Relaxed structures: NaLiNb2O6

In NaLiNb2O6, one Nb atom in 8 (site 2 of 2) was replaced by Ti, Ru or Ta. All runs used one cell of 40 atoms, in which the atoms and the lattice relaxed.

Ti substituting for Nb (site 2 of 2) in NaLiNb2O6 (R3), 1 in 8, spin-polarized, relaxed in PBE (VASP):
{"group": "R3", "cell": {"a": 10.788, "c": 13.961}, "sites": [["Li", "3a", 0, 0, 0.7063], ["Li", "9b", 0.0049, 0.5056, 0.7125], ["Na", "3a", 0, 0, 0.2392], ["Na", "9b", 0.009, 0.5056, 0.2381], ["Nb", "3a", 0, 0, 0.9994], ["Nb", "9b", 0.0032, 0.5, 0.0033], ["Nb", "9b", 0.1661, 0.3348, 0.8311], ["O", "9b", 0.0033, 0.7011, 0.763], ["O", "9b", 0.0405, 0.1676, 0.4335], ["O", "9b", 0.0426, 0.8723, 0.9356], ["O", "9b", 0.0518, 0.3747, 0.9391], ["O", "9b", 0.121, 0.6685, 0.9327], ["O", "9b", 0.1344, 0.4641, 0.4358], ["O", "9b", 0.1636, 0.1107, 0.6026], ["O", "9b", 0.1651, 0.0283, 0.1004], ["Ti", "3a", 0, 0, 0.4979]]}

Ru substituting for Nb (site 2 of 2) in NaLiNb2O6 (R3), 1 in 8, spin-polarized, relaxed in PBE (VASP):
{"group": "R3", "cell": {"a": 10.759, "c": 13.904}, "sites": [["Li", "3a", 0, 0, 0.7131], ["Li", "9b", 0.1645, 0.8302, 0.0468], ["Na", "3a", 0, 0, 0.2429], ["Na", "9b", 0.0037, 0.5024, 0.2361], ["Nb", "3a", 0, 0, 0.0011], ["Nb", "9b", 0.0013, 0.5001, 0.0021], ["Nb", "9b", 0.1662, 0.3339, 0.8313], ["O", "9b", 0.0007, 0.6989, 0.765], ["O", "9b", 0.0334, 0.1637, 0.4315], ["O", "9b", 0.0448, 0.874, 0.936], ["O", "9b", 0.0471, 0.3739, 0.9374], ["O", "9b", 0.1235, 0.6711, 0.935], ["O", "9b", 0.1371, 0.4677, 0.4337], ["O", "9b", 0.1636, 0.1178, 0.5989], ["O", "9b", 0.1654, 0.0286, 0.1008], ["Ru", "3a", 0, 0, 0.504]]}

Ta substituting for Nb (site 2 of 2) in NaLiNb2O6 (R3), 1 in 8, relaxed in PBE (VASP):
{"group": "R3", "cell": {"a": 10.784, "c": 13.985}, "sites": [["Li", "3a", 0, 0, 0.7142], ["Li", "9b", 0.1666, 0.3336, 0.0452], ["Na", "3a", 0, 0, 0.2367], ["Na", "9b", 0.1663, 0.8329, 0.5703], ["Nb", "3a", 0, 0, 0.001], ["Nb", "9b", 0.0002, 0.4999, 0.4971], ["Nb", "9b", 0.0021, 0.5005, 0.0017], ["O", "9b", 0.0315, 0.6668, 0.4329], ["O", "9b", 0.0339, 0.1688, 0.4333], ["O", "9b", 0.0471, 0.8759, 0.936], ["O", "9b", 0.0473, 0.3757, 0.9362], ["O", "9b", 0.1239, 0.671, 0.9358], ["O", "9b", 0.1364, 0.4688, 0.4333], ["O", "9b", 0.1623, 0.1188, 0.6024], ["O", "9b", 0.1658, 0.0306, 0.1], ["Ta", "3a", 0, 0, 0.501]]}
